Relaxed structures: SrLaNiO4

In SrLaNiO4, one La atom in 4 was replaced by Ti, Y or Zr. All runs used one cell of 28 atoms, in which the atoms and the lattice relaxed.

SrLaNiO4 (Cmcm), relaxed in HSE06:
{"group": "Cmcm", "cell": {"a": 5.434, "b": 12.076, "c": 5.449}, "sites": [["La", "4c", 0, 0.3837, 0.25], ["Ni", "4c", 0, 0.2506, 0.75], ["O", "4c", 0, 0.0944, 0.75], ["O", "4c", 0, 0.4158, 0.75], ["O", "8d", 0.25, 0.25, 0], ["Sr", "4c", 0, 0.1067, 0.25]]}

Ti substituting for La in SrLaNiO4 (Cmcm), 1 in 4, spin-polarized, relaxed in r2SCAN (doubtful: the result may have an error that comes from the set-up or the analysis):
28
Lattice="2.7055 -6.2055 0 5.368 -0.0191 5.4687 -5.368 0.0191 5.4687" pbc="T T T"
Sr 0.004 -1.283 1.362
O 2.734 -5.06 1.538
O -1.267 -3.252 2.748
O 1.43 -2.762 2.857
O 3.914 -2.72 2.887
O 0.265 -5.012 4.101
Sr 2.827 -4.98 4.101
Ni 0.021 -3.023 4.101
Ti 2.638 -1.811 4.101
La -2.667 -1.41 4.101
O -0.241 -1.161 4.101
O 2.643 -0.015 4.101
O 1.43 -2.762 5.346
O 3.914 -2.72 5.316
O -1.267 -3.252 5.455
O 6.543 -3.343 5.467
O -2.694 -0.95 6.493
O 2.734 -5.06 6.665
La 0.025 -4.882 6.708
Ni -2.694 -3.015 6.797
Sr 0.004 -1.283 6.841
Ni 2.674 -3.035 6.875
La 5.393 -4.901 6.964
O 2.674 -0.969 7.178
O 1.175 -3.324 8.204
Sr 2.593 -4.896 9.57
Ni -0.023 -2.846 9.57
O 0.391 -0.946 9.57

Ti substituting for La in SrLaNiO4 (Cmcm), 1 in 4, spin-polarized, relaxed in PBEsol (doubtful):
28
Lattice="2.6936 -6.0644 0 5.3615 -0.0112 5.4309 -5.3615 0.0112 5.4309" pbc="T T T"
Sr 0.002 -1.259 1.359
O 2.694 -4.9 1.517
O 1.437 -2.75 2.809
O 3.887 -2.706 2.853
O 5.336 -6.037 4.073
O 0.226 -4.977 4.073
Sr 2.814 -4.843 4.073
Ni 0.009 -2.98 4.073
Ti 2.589 -1.768 4.073
La -2.627 -1.387 4.073
O -0.208 -1.105 4.073
O 1.437 -2.75 5.338
O 3.887 -2.706 5.293
O -1.305 -3.157 5.459
O 6.569 -3.224 5.483
O -2.693 -0.986 6.503
O 2.694 -4.9 6.629
La 0.029 -4.747 6.647
Ni -2.692 -2.953 6.77
Ni 2.67 -2.964 6.807
Sr 0.002 -1.259 6.787
La 5.39 -4.758 6.93
O 2.669 -0.997 7.074
O 1.207 -3.213 8.095
O 4.057 -3.168 8.118
Sr 2.587 -4.757 9.504
Ni -0.004 -2.753 9.504
O 0.407 -0.907 9.504

Ti substituting for La in SrLaNiO4 (Cmcm), 1 in 4, spin-polarized, relaxed in HSE06 (doubtful: the result may have an error that comes from the set-up or the analysis):
28
Lattice="2.7114 -6.2202 0 5.357 -0.029 5.4968 -5.357 0.029 5.4968" pbc="T T T"
Sr 0.012 -1.277 1.361
O 2.715 -5.083 1.562
O -1.232 -3.272 2.802
O 1.403 -2.75 2.889
O 3.913 -2.7 2.915
O 0.323 -4.988 4.123
Sr 2.865 -5.032 4.123
Ni 0.034 -3.021 4.123
Ti 2.632 -1.83 4.123
La -2.668 -1.431 4.123
O -0.255 -1.19 4.123
O 2.626 -0.061 4.123
O 3.913 -2.7 5.33
O -1.232 -3.272 5.443
O 1.403 -2.75 5.356
O 6.501 -3.366 5.469
O -2.681 -0.925 6.484
O 2.715 -5.083 6.684
La 0.073 -4.889 6.685
Ni -2.683 -3.015 6.827
Ni 2.674 -3.044 6.916
Sr 0.012 -1.277 6.884
La 5.43 -4.919 7.057
O 2.676 -0.954 7.258
O 1.144 -3.337 8.273
Sr 2.566 -4.918 9.619
Ni -0.039 -2.84 9.619
O 0.408 -0.939 9.619

Ti substituting for La in SrLaNiO4 (Cmcm), 1 in 4, spin-polarized, relaxed in HISS:
28
Lattice="2.6956 -6.1964 0 5.3383 -0.0234 5.4781 -5.3383 0.0234 5.4781" pbc="T T T"
Sr 0.01 -1.274 1.355
O 2.726 -5.064 1.551
O -1.226 -3.238 2.799
O 1.395 -2.753 2.886
O 3.901 -2.698 2.91
O 0.298 -4.966 4.109
Sr 2.833 -5.012 4.109
Ni 0.032 -3.011 4.109
Ti 2.62 -1.828 4.109
La -2.661 -1.418 4.109
O -0.238 -1.196 4.109
O 2.611 -0.066 4.109
O 1.395 -2.753 5.331
O 3.901 -2.698 5.307
O 6.475 -3.342 5.443
O -1.226 -3.238 5.418
O -2.676 -0.927 6.47
O 2.726 -5.064 6.666
La 0.046 -4.869 6.683
Ni -2.676 -3.007 6.804
Ni 2.662 -3.031 6.891
Sr 0.01 -1.274 6.862
La 5.385 -4.893 7.012
O 2.663 -0.95 7.225
O 1.137 -3.318 8.252
Sr 2.568 -4.892 9.587
Ni -0.042 -2.831 9.587
O 0.392 -0.941 9.587

Y substituting for La in SrLaNiO4 (Cmcm), 1 in 4, spin-polarized, relaxed in r2SCAN:
28
Lattice="2.6828 -6.1744 0 5.3619 -0.0017 5.3759 -5.3619 0.0017 5.3759" pbc="T T T"
Ni 2.68 -3.078 1.349
Sr -0.002 -1.314 1.337
O 2.692 -5.053 1.389
O -1.314 -3.114 2.696
O 1.36 -3.006 2.735
O 3.974 -2.992 2.725
O 5.321 -5.391 4.032
O 0.043 -5.131 4.032
Sr 2.706 -4.862 4.032
Ni 0.01 -3.082 4.032
Y 2.638 -1.484 4.032
La -2.692 -1.4 4.032
O 0.01 -1.159 4.032
O 1.36 -3.006 5.329
O 3.974 -2.992 5.339
O -1.314 -3.114 5.368
O 6.698 -3.14 5.388
O 2.692 -5.053 6.675
La 5.353 -4.792 6.686
Ni 2.68 -3.078 6.715
Sr -0.002 -1.314 6.727
O -2.689 -0.997 6.684
La -0.008 -4.79 6.754
O 2.672 -0.998 6.755
O 1.336 -3.139 8.052
Sr 2.663 -4.865 9.408
Ni -0.004 -3.031 9.408
O 0.086 -1.071 9.408

Y substituting for La in SrLaNiO4 (Cmcm), 1 in 4, spin-polarized, relaxed in PBEsol (doubtful):
28
Lattice="2.6769 -6.0309 0 5.3533 -0.0002 5.3702 -5.3533 0.0002 5.3702" pbc="T T T"
Sr -0.001 -1.284 1.343
O 2.691 -4.917 1.365
O -1.328 -3.024 2.679
O 1.373 -2.958 2.718
O 3.973 -2.936 2.73
O 5.329 -5.17 4.028
O 0.016 -5.043 4.028
Sr 2.694 -4.746 4.028
Ni 0.01 -3.027 4.028
Ni 5.347 -3.008 4.028
Y 2.629 -1.451 4.028
La -2.675 -1.391 4.028
O 0.043 -1.116 4.028
O 1.373 -2.958 5.338
O 3.973 -2.936 5.325
O -1.328 -3.024 5.376
O 6.681 -3.044 5.376
O 2.691 -4.917 6.69
La -0.011 -4.655 6.737
La 5.343 -4.655 6.689
Ni -2.676 -2.998 6.718
Ni 2.677 -2.999 6.707
Sr -0.001 -1.284 6.712
O -2.684 -0.991 6.713
O 2.669 -0.991 6.713
O 1.328 -3.044 8.05
Sr 2.66 -4.76 9.398
O 0.034 -1.106 9.398

Y substituting for La in SrLaNiO4 (Cmcm), 1 in 4, spin-polarized, relaxed in HSE06:
28
Lattice="2.7084 -6.1025 0 5.4052 -0.005 5.4032 -5.4052 0.005 5.4032" pbc="T T T"
O 1.383 -3.136 0.064
Sr -0.002 -1.295 1.321
O 2.761 -4.969 1.417
Ni 2.703 -3.037 1.36
O -1.285 -3.065 2.743
O 3.958 -2.925 2.711
O 1.319 -2.995 2.774
O 5.347 -5.348 4.052
O 0.051 -5.047 4.052
Sr 2.731 -4.807 4.052
Ni 0.01 -3.041 4.052
Y 2.591 -1.485 4.052
La -2.756 -1.385 4.052
O 0.047 -1.164 4.052
O 1.319 -2.995 5.331
O -1.285 -3.065 5.361
O 3.958 -2.925 5.393
O 2.761 -4.969 6.688
La 5.379 -4.727 6.733
Ni 2.703 -3.037 6.745
O -2.732 -1.001 6.693
La -0.026 -4.722 6.775
Sr -0.002 -1.295 6.783
O 2.673 -1.006 6.814
O 1.383 -3.136 8.041
Sr 2.698 -4.8 9.456
Ni 0.002 -3.024 9.456
O 0.226 -1.035 9.456

Zr substituting for La in SrLaNiO4 (Cmcm), 1 in 4, spin-polarized, relaxed in r2SCAN (doubtful: the result may have an error that comes from the set-up or the analysis):
28
Lattice="2.6801 -6.2111 0.0173 5.3631 -0.0141 5.4384 -5.3333 -0.0033 5.4087" pbc="T T T"
Ni 2.673 -3.061 1.394
Sr 0.036 -1.295 1.394
O 2.603 -5.088 1.532
O -1.262 -3.108 2.72
O 3.962 -2.928 2.872
O 1.48 -2.694 2.891
O 5.237 -5.824 3.873
O 0.123 -5.143 3.907
Sr 2.724 -4.932 4.086
Ni 0.049 -3.067 4.075
La -2.597 -1.417 4.103
O -0.215 -1.179 4.18
Zr 2.855 -1.553 4.297
O 1.425 -2.983 5.345
O -1.255 -3.295 5.436
O 4.048 -3.225 5.415
O 6.662 -3.218 5.424
O -2.644 -0.942 6.402
O 2.754 -1.002 6.47
La 5.405 -4.839 6.804
Ni 2.694 -3.137 6.804
Sr -0.023 -1.348 6.752
O 2.622 -5.153 6.85
La 0.039 -4.862 6.862
O 1.313 -3.056 8.185
Sr 2.681 -4.885 9.487
Ni 0.024 -2.965 9.529
O -0.314 -1.027 9.673

Zr substituting for La in SrLaNiO4 (Cmcm), 1 in 4, spin-polarized, relaxed in HISS:
28
Lattice="2.6641 -6.1716 0.007 5.3308 -0.005 5.4578 -5.3023 0.0054 5.429" pbc="T T T"
Ni 2.656 -3.04 1.396
Sr 0.041 -1.279 1.382
O 2.566 -5.067 1.549
O -1.215 -3.04 2.763
O 3.955 -2.905 2.906
O 1.443 -2.663 2.938
O 5.207 -5.797 3.821
O 0.137 -5.072 3.888
Sr 2.713 -4.905 4.083
Ni 0.057 -3.025 4.09
La -2.593 -1.406 4.132
O -0.185 -1.204 4.225
Zr 2.838 -1.533 4.325
O 1.375 -2.989 5.344
O -1.222 -3.266 5.4
O 4.036 -3.213 5.405
O 6.598 -3.186 5.407
O 2.725 -0.974 6.432
O -2.633 -0.914 6.386
La 5.381 -4.792 6.839
Ni 2.679 -3.107 6.834
Sr -0.026 -1.333 6.78
O 2.605 -5.125 6.904
La 0.049 -4.822 6.874
O 1.284 -2.985 8.247
Sr 2.662 -4.84 9.505
Ni 0.009 -2.943 9.563
O -0.314 -1.009 9.734
